Relaxed structures: ScPbIO6

In ScPbIO6, every Pb atom was replaced by Ge or Sn. Each began in the structure of ScPbIO6, and the atoms and the lattice relaxed within its symmetry.

ScPbIO6 (P312), relaxed in HSE06 (our DFT code):
{"group": "P312", "cell": {"a": 5.361, "c": 5.322}, "sites": [["I", "1f", "2/3", "1/3", 0.5], ["O", "6l", 0.3933, 0.032, 0.6995], ["Pb", "1a", 0, 0, 0], ["Sc", "1d", "1/3", "2/3", 0.5]]}

ScPbIO6 (P312), relaxed in MS1 (VASP):
{"group": "P312", "cell": {"a": 5.411, "c": 5.301}, "sites": [["I", "1f", "2/3", "1/3", 0.5], ["O", "6l", 0.3915, 0.0303, 0.7036], ["Pb", "1a", 0, 0, 0], ["Sc", "1d", "1/3", "2/3", 0.5]]}

ScPbIO6 (P312), relaxed in HISS (our DFT code):
{"group": "P312", "cell": {"a": 5.338, "c": 5.295}, "sites": [["I", "1f", "2/3", "1/3", 0.5], ["O", "6l", 0.3939, 0.0339, 0.6982], ["Pb", "1a", 0, 0, 0], ["Sc", "1d", "1/3", "2/3", 0.5]]}

ScPbIO6 (P312), relaxed in WC (SIESTA):
{"group": "P312", "cell": {"a": 5.435, "c": 5.201}, "sites": [["I", "1f", "2/3", "1/3", 0.5], ["O", "6l", 0.3887, 0.0196, 0.7142], ["Pb", "1a", 0, 0, 0], ["Sc", "1d", "1/3", "2/3", 0.5]]}

ScGeIO6 (P312), unstable to distortion according to a learned potential, relaxed in HSE06 (our DFT code):
{"group": "P312", "cell": {"a": 5.301, "c": 4.856}, "sites": [["Ge", "1a", 0, 0, 0], ["I", "1f", "2/3", "1/3", 0.5], ["O", "6l", 0.3821, 0.0316, 0.7163], ["Sc", "1d", "1/3", "2/3", 0.5]]}

ScGeIO6 (P312), unstable to distortion according to a learned potential, relaxed in PBEsol (our DFT code):
{"group": "P312", "cell": {"a": 5.303, "c": 4.778}, "sites": [["Ge", "1a", 0, 0, 0], ["I", "1f", "2/3", "1/3", 0.5], ["O", "6l", 0.3777, 0.0273, 0.7231], ["Sc", "1d", "1/3", "2/3", 0.5]]}

ScGeIO6 (P312), unstable to distortion according to a learned potential, relaxed in MS1 (VASP):
{"group": "P312", "cell": {"a": 5.343, "c": 4.833}, "sites": [["Ge", "1a", 0, 0, 0], ["I", "1f", "2/3", "1/3", 0.5], ["O", "6l", 0.3785, 0.0296, 0.7211], ["Sc", "1d", "1/3", "2/3", 0.5]]}

ScGeIO6 (P312), unstable to distortion according to a learned potential, relaxed in HISS (our DFT code):
{"group": "P312", "cell": {"a": 5.281, "c": 4.835}, "sites": [["Ge", "1a", 0, 0, 0], ["I", "1f", "2/3", "1/3", 0.5], ["O", "6l", 0.3835, 0.0336, 0.7147], ["Sc", "1d", "1/3", "2/3", 0.5]]}

ScSnIO6 (P312), relaxed in HSE06 (our DFT code):
{"group": "P312", "cell": {"a": 5.348, "c": 5.2}, "sites": [["I", "1f", "2/3", "1/3", 0.5], ["O", "6l", 0.3901, 0.0319, 0.704], ["Sc", "1d", "1/3", "2/3", 0.5], ["Sn", "1a", 0, 0, 0]]}

ScSnIO6 (P312), relaxed in PBEsol (our DFT code):
{"group": "P312", "cell": {"a": 5.354, "c": 5.097}, "sites": [["I", "1f", "2/3", "1/3", 0.5], ["O", "6l", 0.3864, 0.0275, 0.7114], ["Sc", "1d", "1/3", "2/3", 0.5], ["Sn", "1a", 0, 0, 0]]}

ScSnIO6 (P312), relaxed in MS1 (VASP):
{"group": "P312", "cell": {"a": 5.398, "c": 5.146}, "sites": [["I", "1f", "2/3", "1/3", 0.5], ["O", "6l", 0.3868, 0.0299, 0.7097], ["Sc", "1d", "1/3", "2/3", 0.5], ["Sn", "1a", 0, 0, 0]]}

ScSnIO6 (P312), relaxed in HISS (our DFT code):
{"group": "P312", "cell": {"a": 5.327, "c": 5.182}, "sites": [["I", "1f", "2/3", "1/3", 0.5], ["O", "6l", 0.3912, 0.0338, 0.7022], ["Sc", "1d", "1/3", "2/3", 0.5], ["Sn", "1a", 0, 0, 0]]}

ScGeIO6 (P312), held on the lattice of ScPbIO6, relaxed in HSE06 (our DFT code):
{"group": "P312", "cell": {"a": 5.361, "c": 5.323}, "sites": [["Ge", "1a", 0, 0, 0], ["I", "1f", "2/3", "1/3", 0.5], ["O", "6l", 0.385, 0.0328, 0.7], ["Sc", "1d", "1/3", "2/3", 0.5]]}

ScGeIO6 (P312), held on the lattice of ScPbIO6, relaxed in PBEsol (our DFT code):
{"group": "P312", "cell": {"a": 5.369, "c": 5.247}, "sites": [["Ge", "1a", 0, 0, 0], ["I", "1f", "2/3", "1/3", 0.5], ["O", "6l", 0.3813, 0.0287, 0.7056], ["Sc", "1d", "1/3", "2/3", 0.5]]}

ScGeIO6 (P312), held on the lattice of ScPbIO6, relaxed in r2SCAN (our DFT code):
{"group": "P312", "cell": {"a": 5.372, "c": 5.279}, "sites": [["Ge", "1a", 0, 0, 0], ["I", "1f", "2/3", "1/3", 0.5], ["O", "6l", 0.3835, 0.0312, 0.7032], ["Sc", "1d", "1/3", "2/3", 0.5]]}

ScGeIO6 (P312), held on the lattice of ScPbIO6, relaxed in MS1 (VASP):
{"group": "P312", "cell": {"a": 5.411, "c": 5.302}, "sites": [["Ge", "1a", 0, 0, 0], ["I", "1f", "2/3", "1/3", 0.5], ["O", "6l", 0.3821, 0.0307, 0.7043], ["Sc", "1d", "1/3", "2/3", 0.5]]}

ScGeIO6 (P312), held on the lattice of ScPbIO6, relaxed in HISS (our DFT code):
{"group": "P312", "cell": {"a": 5.338, "c": 5.295}, "sites": [["Ge", "1a", 0, 0, 0], ["I", "1f", "2/3", "1/3", 0.5], ["O", "6l", 0.3861, 0.0349, 0.6987], ["Sc", "1d", "1/3", "2/3", 0.5]]}

ScGeIO6 (P312), held on the lattice of ScPbIO6, relaxed in WC (SIESTA):
{"group": "P312", "cell": {"a": 5.436, "c": 5.2}, "sites": [["Ge", "1a", 0, 0, 0], ["I", "1f", "2/3", "1/3", 0.5], ["O", "6l", 0.3762, 0.02, 0.7142], ["Sc", "1d", "1/3", "2/3", 0.5]]}
